Computed properties of Sc2Nb2AlGa3Sb4 (Cm)

Sc2Nb2AlGa3Sb4 was derived from ScNbGa2Sb2 (Amm2; itself made from ZrGe2 by substitution) by replacing 25% of the Ga by Al in an ordered pattern.

Method
VASP relaxed the cell in PBEsol, with PBE PAW potentials (Al, Sc_sv, Ga_d, Nb_sv, Sb), a 450 eV cutoff, Gaussian smearing of 0.1 eV. A copy was also relaxed with the machine-learned potential MACE-MPA-0.

Computing times, on virtual CPUs of a shared server
Method | k-points | One run
PBEsol (VASP) | 5×5×4 | 3.6 min on 4 CPUs
MACE-MPA-0 | n/a | under 1 s on 1 CPU
One run is the wall time to compute the 12-atom cell from scratch, at fixed geometry with those k-points, plus any analysis of its bands, orbitals and charges, which differs between methods.

The density of states is a broadened average over interpolated bands, and can be 20% or more from the value at the Fermi level itself.

Structure
The crystal is monoclinic (Cm). Its primitive cell in POSCAR format:
Sc2Nb2AlGa3Sb4
1.0
3.9559 -3.9378 0
-3.9559 -3.9378 0
0 1.969 -7.4558
Sc Al Ga Nb Sb
2 1 3 2 4
Direct
0.7988 0.2986 0.1952
0.2986 0.7988 0.1952
0.7882 0.7882 0.154
0.2873 0.2873 0.1494
0.1224 0.1224 0.4948
0.6248 0.6248 0.4941
0.9442 0.9442 0.7762
0.4446 0.4446 0.7778
0.9708 0.474 0.8891
0.474 0.9708 0.8891
0.6222 0.1241 0.4926
0.1241 0.6222 0.4926

Properties
Property | Method and value
Formation energy (eV/atom) | PBEsol gives −0.338, MACE-MPA-0 gives −0.294
Volume per atom (Å³) | PBEsol gives 19.36, MACE-MPA-0 gives 20.03
Bulk modulus (GPa) | MACE-MPA-0 gives 87
Density of states within 0.4 eV of E_F (states/eV per atom) | PBEsol gives 0.44

It has no band gap in PBEsol, and the states at the Fermi level are mainly Nb d and Sc d.

Stability
At 0 K, MACE-MPA-0 finds no imaginary vibration in a supercell of 48 atoms. Its PBEsol energy of mixing from ScNbGa2Sb2 and ScNbAl2Sb2 in the Amm2 structure is +18 meV/atom.